Crystal record: Fe5Mn6Ge (Immm)

Fe5Mn6Ge was derived from Fe5Ni6Ge (Immm) by replacing Ni by Mn.

Method
VASP relaxed the cell in r2SCAN, with PBE PAW potentials (Mn_pv, Fe, Ge_d), a 500 eV cutoff, Gaussian smearing of 0.1 eV. A copy was also relaxed with the machine-learned potential PET-OMat-S.

Computing times, on virtual CPUs of a shared Intel Xeon server
Method | k-points | One run
r2SCAN (VASP) | 9×9×9 | 31 min on 16 CPUs
PET-OMat-S | n/a | under 1 s on 1 CPU
One run is the wall time to compute the 12-atom cell from scratch, at fixed geometry with those k-points, plus any analysis of its bands, orbitals and charges, which differs between methods.

r2SCAN tends to overstate a metal's moments. The formation energy's elemental references include antiferromagnetic fcc Mn. The density of states is a broadened average over interpolated bands, and can be 20% or more from the value at the Fermi level itself. The spins were started parallel, and another order may lie lower.

Structure
The crystal is orthorhombic, Immm (No. 71), with a = 3.809 Å, b = 7.408 Å, c = 11.475 Å. Its sites are Fe 2a (0, 0, 0), 4i (0, 0, 0.3187), 4j (1/2, 0, 0.1566); Mn 4h (0, 0.243, 1/2), 8l (0, 0.255, 0.1666); Ge 2d (0, 1/2, 0).

Properties
Property | r2SCAN | PET-OMat-S
Formation energy (eV/atom) | 0.062 | −0.019
Spin moment per atom (μB) | 2.96 | n/a
Volume per atom (Å³) | 13.49 | 11.46
Bulk modulus (GPa) | n/a | 114
Density of states within 0.4 eV of E_F (states/eV per atom) | 0.63 | n/a

It has no band gap in r2SCAN, and the states at the Fermi level are mainly Fe d and Mn d.

Stability
At 0 K, PET-OMat-S finds no imaginary vibration in a supercell of 24 atoms. In r2SCAN it is unstable against its elements.